Crystal record: MnFeCo6Pt2Ni6 (I-42m)

MnFeCo6Pt2Ni6 was modelled from FeCo3PtNi3 (P-4m2; itself made from Ni3Fe by substitution) by replacing 50% of the Fe by Mn in an ordered pattern.

Quantum ESPRESSO relaxed the cell in PBEsol, with GBRV 1.5 ultrasoft PBEsol pseudopotentials, cutoffs of 45 Ry for the orbitals and 360 Ry for the density, and Gaussian smearing of 0.1 eV. A copy was also relaxed with the machine-learned potential MACE-MPA-0.

Computing times, on virtual CPUs of a shared server
Method | k-points | One run
PBEsol (Quantum ESPRESSO) | 6×6×6 | 9.1 min on 16 CPUs
MACE-MPA-0 | n/a | under 1 s on 1 CPU
One run is the wall time to compute the 16-atom cell from scratch, at fixed geometry with those k-points, plus any analysis of its bands, orbitals and charges, which differs between methods.

The formation energy's elemental references include antiferromagnetic fcc Mn. The spins were started parallel, and another order may lie lower.

The crystal is tetragonal (I-42m). Its primitive cell in fractional coordinates:
a, b, c = 5.025, 5.025, 7.933 Å; α, β, γ = 108.46°, 108.46°, 90°
Mn 0.25 0.25 0.5
Fe 0.75 0.75 0.5
Co 0.8767 0.8767 0.2581
Co 0.3814 0.3814 0.2581
Co 0.25 0.75 0.5
Co 0.75 0.25 0.5
Co 0.6233 0.1186 0.7419
Co 0.1186 0.6233 0.7419
Ni 0 0.5 0
Ni 0.5 0 0
Ni 0.3791 0.8786 0.2577
Ni 0.8786 0.3791 0.2577
Ni 0.1209 0.1209 0.7423
Ni 0.6214 0.6214 0.7423
Pt 0.0007 0.0007 0.0015
Pt 0.4993 0.4993 0.9985

Property | Method and value
Formation energy (eV/atom) | PBEsol gives −0.017, MACE-MPA-0 gives −0.042
Spin moment per atom (μB) | PBEsol gives 1.26
Volume per atom (Å³) | PBEsol gives 11.19, MACE-MPA-0 gives 11.77
Bulk modulus (GPa) | MACE-MPA-0 gives 196

It has no band gap in PBEsol, and the states at the Fermi level are mainly Co d and Ni d. Local-orbital PBE in the program CP2K has no result, as it didn't converge within the allowed steps.

At 0 K, MACE-MPA-0 finds no imaginary vibration in a supercell of 64 atoms.